Relaxed structures: AlN

Films of AlN with (001) faces were cut to different thicknesses. Each has the bulk's composition, and bare surfaces. The in-plane lattice was held at the bulk's, and all atoms relaxed.

The (001) surface of AlN (Fm-3m), 6.1 Å film, relaxed in PBEsol (GPAW):
6
Lattice="2.8672 0 0 0 2.8672 0 0 0 17.0549" pbc="T T F"
Al 0 0 6.528
N 1.434 1.434 6.458
N 0 0 8.527
Al 1.434 1.434 8.527
Al 0 0 10.527
N 1.434 1.434 10.597

The (001) surface of AlN (Fm-3m), 6.1 Å film, relaxed in PBE (VASP):
6
Lattice="2.8773 0 0 0 2.8773 0 0 0 17.0549" pbc="T T F"
Al 0 0 6.524
N 1.439 1.439 6.45
N 0 0 8.527
Al 1.439 1.439 8.527
Al 0 0 10.531
N 1.439 1.439 10.605

The (001) surface of AlN (Fm-3m), 6.1 Å film, relaxed in LDA (CP2K):
6
Lattice="2.831 0 0 0 2.831 0 0 0 17.0549" pbc="T T F"
N 1.415 1.415 6.488
Al 0 0 6.551
N 0 0 8.527
Al 1.415 1.415 8.527
Al 0 0 10.504
N 1.415 1.415 10.567

The (001) surface of AlN (Fm-3m), 8.1 Å film, relaxed in PBEsol (GPAW):
8
Lattice="2.8672 0 0 0 2.8672 0 0 0 19.0823" pbc="T T F"
Al 0 0 6.53
N 1.434 1.434 6.456
N 0 0 8.533
Al 1.434 1.434 8.518
N 1.434 1.434 10.549
Al 0 0 10.565
N 0 0 12.627
Al 1.434 1.434 12.553

The (001) surface of AlN (Fm-3m), 8.1 Å film, relaxed in PBE (VASP):
8
Lattice="2.8773 0 0 0 2.8773 0 0 0 19.0823" pbc="T T F"
N 1.439 1.439 6.446
Al 0 0 6.523
N 0 0 8.53
Al 1.439 1.439 8.515
Al 0 0 10.567
N 1.439 1.439 10.552
N 0 0 12.637
Al 1.439 1.439 12.56

The (001) surface of AlN (Fm-3m), 8.1 Å film, relaxed in LDA (CP2K):
8
Lattice="2.831 0 0 0 2.831 0 0 0 19.0823" pbc="T T F"
N 1.415 1.415 6.499
Al 0 0 6.565
N 0 0 8.546
Al 1.415 1.415 8.532
N 1.415 1.415 10.537
Al 0 0 10.551
Al 1.415 1.415 12.517
N 0 0 12.583

The (001) surface of AlN (Fm-3m), 10.1 Å film, relaxed in PBEsol (GPAW):
10
Lattice="2.8672 0 0 0 2.8672 0 0 0 21.1098" pbc="T T F"
Al 0 0 6.528
N 1.434 1.434 6.455
N 0 0 8.53
Al 1.434 1.434 8.518
Al 0 0 10.555
N 1.434 1.434 10.555
N 0 0 12.579
Al 1.434 1.434 12.592
Al 0 0 14.582
N 1.434 1.434 14.655

The (001) surface of AlN (Fm-3m), 10.1 Å film, relaxed in PBE (VASP):
10
Lattice="2.8773 0 0 0 2.8773 0 0 0 21.1098" pbc="T T F"
N 1.439 1.439 6.442
Al 0 0 6.518
N 0 0 8.525
Al 1.439 1.439 8.513
Al 0 0 10.555
N 1.439 1.439 10.555
N 0 0 12.585
Al 1.439 1.439 12.597
Al 0 0 14.592
N 1.439 1.439 14.668

The (001) surface of AlN (Fm-3m), 10.1 Å film, relaxed in LDA (CP2K):
10
Lattice="2.831 0 0 0 2.831 0 0 0 21.1098" pbc="T T F"
N 1.415 1.415 6.513
Al 0 0 6.577
Al 1.415 1.415 8.546
N 0 0 8.557
Al 0 0 10.555
N 1.415 1.415 10.555
N 0 0 12.553
Al 1.415 1.415 12.564
Al 0 0 14.532
N 1.415 1.415 14.597

The (001) surface of AlN (Fm-3m), 12.2 Å film, relaxed in PBEsol (GPAW):
12
Lattice="2.8672 0 0 0 2.8672 0 0 0 23.1372" pbc="T T F"
Al 0 0 6.527
N 1.434 1.434 6.454
N 0 0 8.53
Al 1.434 1.434 8.517
Al 0 0 10.555
N 1.434 1.434 10.553
N 0 0 12.585
Al 1.434 1.434 12.582
Al 0 0 14.62
N 1.434 1.434 14.607
Al 1.434 1.434 16.61
N 0 0 16.683

The (001) surface of AlN (Fm-3m), 12.2 Å film, relaxed in PBE (VASP):
12
Lattice="2.8773 0 0 0 2.8773 0 0 0 23.1372" pbc="T T F"
N 1.439 1.439 6.438
Al 0 0 6.514
N 0 0 8.521
Al 1.439 1.439 8.508
N 1.439 1.439 10.55
Al 0 0 10.552
N 0 0 12.587
Al 1.439 1.439 12.585
Al 0 0 14.629
N 1.439 1.439 14.616
Al 1.439 1.439 16.623
N 0 0 16.699

The (001) surface of AlN (Fm-3m), 12.2 Å film, relaxed in LDA (CP2K):
12
Lattice="2.831 0 0 0 2.831 0 0 0 23.1372" pbc="T T F"
N 1.415 1.415 6.525
Al 0 0 6.59
N 0 0 8.57
Al 1.415 1.415 8.558
Al 0 0 10.569
N 1.415 1.415 10.566
N 0 0 12.571
Al 1.415 1.415 12.568
Al 0 0 14.579
N 1.415 1.415 14.567
Al 1.415 1.415 16.547
N 0 0 16.612
